Relaxed structures: TiPd2

In TiPd2, one Pd atom in 18 was replaced by Fe, Cd or Pb. All runs used one cell of 27 atoms, in which the atoms and the lattice relaxed.

TiPd2 (I4/mmm), relaxed in r2SCAN+rVV10:
{"group": "I4/mmm", "cell": {"a": 3.236, "c": 8.624}, "sites": [["Pd", "4e", 0, 0, 0.3424], ["Ti", "2a", 0, 0, 0]]}

Fe substituting for Pd in TiPd2 (I4/mmm), 1 in 18, spin-polarized, relaxed in r2SCAN:
{"group": "I4mm", "cell": {"a": 9.721, "c": 8.669}, "sites": [["Fe", "2a", 0, 0, 0.6646], ["Pd", "2a", 0, 0, 0.3405], ["Pd", "8c", 0.1557, 0.1557, 0.8443], ["Pd", "8c", 0.1727, 0.1727, 0.1611], ["Pd", "8d", 0, 0.3284, 0.6542], ["Pd", "8d", 0, 0.3382, 0.3396], ["Ti", "2a", 0, 0, 0.0231], ["Ti", "8c", 0.1659, 0.1659, 0.4925], ["Ti", "8d", 0, 0.334, 0.0014]]}

Fe substituting for Pd in TiPd2 (I4/mmm), 1 in 18, spin-polarized, relaxed in PBEsol:
{"group": "I4mm", "cell": {"a": 9.648, "c": 8.594}, "sites": [["Fe", "2a", 0, 0, 0.6531], ["Pd", "2a", 0, 0, 0.335], ["Pd", "8c", 0.154, 0.154, 0.8411], ["Pd", "8c", 0.1741, 0.1741, 0.1595], ["Pd", "8d", 0, 0.3329, 0.3425], ["Pd", "8d", 0, 0.3346, 0.6578], ["Ti", "2a", 0, 0, 0.0217], ["Ti", "8c", 0.1636, 0.1636, 0.4973], ["Ti", "8d", 0, 0.3337, 0.9992]]}

Fe substituting for Pd in TiPd2 (I4/mmm), 1 in 18, spin-polarized, relaxed in r2SCAN+rVV10:
{"group": "I4mm", "cell": {"a": 9.685, "c": 8.636}, "sites": [["Fe", "2a", 0, 0, 0.6643], ["Pd", "2a", 0, 0, 0.34], ["Pd", "8c", 0.1558, 0.1558, 0.8439], ["Pd", "8c", 0.1727, 0.1727, 0.1613], ["Pd", "8d", 0, 0.3286, 0.6546], ["Pd", "8d", 0, 0.3381, 0.3394], ["Ti", "2a", 0, 0, 0.0231], ["Ti", "8c", 0.1658, 0.1658, 0.4926], ["Ti", "8d", 0, 0.334, 0.0014]]}

Cd substituting for Pd in TiPd2 (I4/mmm), 1 in 18, relaxed in r2SCAN:
{"group": "I4mm", "cell": {"a": 9.789, "c": 8.678}, "sites": [["Cd", "2a", 0, 0, 0.6701], ["Pd", "2a", 0, 0, 0.3484], ["Pd", "8c", 0.1632, 0.1632, 0.8488], ["Pd", "8c", 0.1687, 0.1687, 0.1642], ["Pd", "8d", 0, 0.322, 0.6502], ["Pd", "8d", 0, 0.344, 0.3358], ["Ti", "2a", 0, 0, 0.0212], ["Ti", "8c", 0.1717, 0.1717, 0.4867], ["Ti", "8d", 0, 0.3347, 0.0043]]}

Cd substituting for Pd in TiPd2 (I4/mmm), 1 in 18, relaxed in PBEsol:
{"group": "I4mm", "cell": {"a": 9.733, "c": 8.593}, "sites": [["Cd", "2a", 0, 0, 0.6688], ["Pd", "2a", 0, 0, 0.3466], ["Pd", "8c", 0.163, 0.163, 0.8484], ["Pd", "8c", 0.1691, 0.1691, 0.1647], ["Pd", "8d", 0, 0.3223, 0.6509], ["Pd", "8d", 0, 0.344, 0.3356], ["Ti", "2a", 0, 0, 0.021], ["Ti", "8c", 0.1716, 0.1716, 0.4871], ["Ti", "8d", 0, 0.3347, 0.0043]]}

Cd substituting for Pd in TiPd2 (I4/mmm), 1 in 18, relaxed in r2SCAN+rVV10:
{"group": "I4mm", "cell": {"a": 9.753, "c": 8.64}, "sites": [["Cd", "2a", 0, 0, 0.6701], ["Pd", "2a", 0, 0, 0.3482], ["Pd", "8c", 0.1632, 0.1632, 0.8482], ["Pd", "8c", 0.1686, 0.1686, 0.1643], ["Pd", "8d", 0, 0.3224, 0.6508], ["Pd", "8d", 0, 0.3436, 0.3357], ["Ti", "2a", 0, 0, 0.0207], ["Ti", "8c", 0.1716, 0.1716, 0.4872], ["Ti", "8d", 0, 0.3347, 0.0041]]}

Pb substituting for Pd in TiPd2 (I4/mmm), 1 in 18, relaxed in r2SCAN:
{"group": "I4mm", "cell": {"a": 9.846, "c": 8.658}, "sites": [["Pb", "2a", 0, 0, 0.6691], ["Pd", "2a", 0, 0, 0.3423], ["Pd", "8c", 0.1635, 0.1635, 0.8481], ["Pd", "8c", 0.1695, 0.1695, 0.1636], ["Pd", "8d", 0, 0.3264, 0.6519], ["Pd", "8d", 0, 0.3408, 0.3371], ["Ti", "2a", 0, 0, 0.0249], ["Ti", "8c", 0.1741, 0.1741, 0.4857], ["Ti", "8d", 0, 0.3355, 0.0045]]}

Pb substituting for Pd in TiPd2 (I4/mmm), 1 in 18, relaxed in PBEsol:
{"group": "I4mm", "cell": {"a": 9.79, "c": 8.576}, "sites": [["Pb", "2a", 0, 0, 0.6681], ["Pd", "2a", 0, 0, 0.341], ["Pd", "8c", 0.1632, 0.1632, 0.8478], ["Pd", "8c", 0.1698, 0.1698, 0.1642], ["Pd", "8d", 0, 0.3262, 0.6525], ["Pd", "8d", 0, 0.3411, 0.3368], ["Ti", "2a", 0, 0, 0.025], ["Ti", "8c", 0.1742, 0.1742, 0.4859], ["Ti", "8d", 0, 0.3355, 0.0043]]}

Pb substituting for Pd in TiPd2 (I4/mmm), 1 in 18, relaxed in r2SCAN+rVV10:
{"group": "I4mm", "cell": {"a": 9.811, "c": 8.62}, "sites": [["Pb", "2a", 0, 0, 0.6691], ["Pd", "2a", 0, 0, 0.3422], ["Pd", "8c", 0.1636, 0.1636, 0.8475], ["Pd", "8c", 0.1693, 0.1693, 0.1637], ["Pd", "8d", 0, 0.3266, 0.6525], ["Pd", "8d", 0, 0.3405, 0.337], ["Ti", "2a", 0, 0, 0.0244], ["Ti", "8c", 0.174, 0.174, 0.4862], ["Ti", "8d", 0, 0.3354, 0.0042]]}
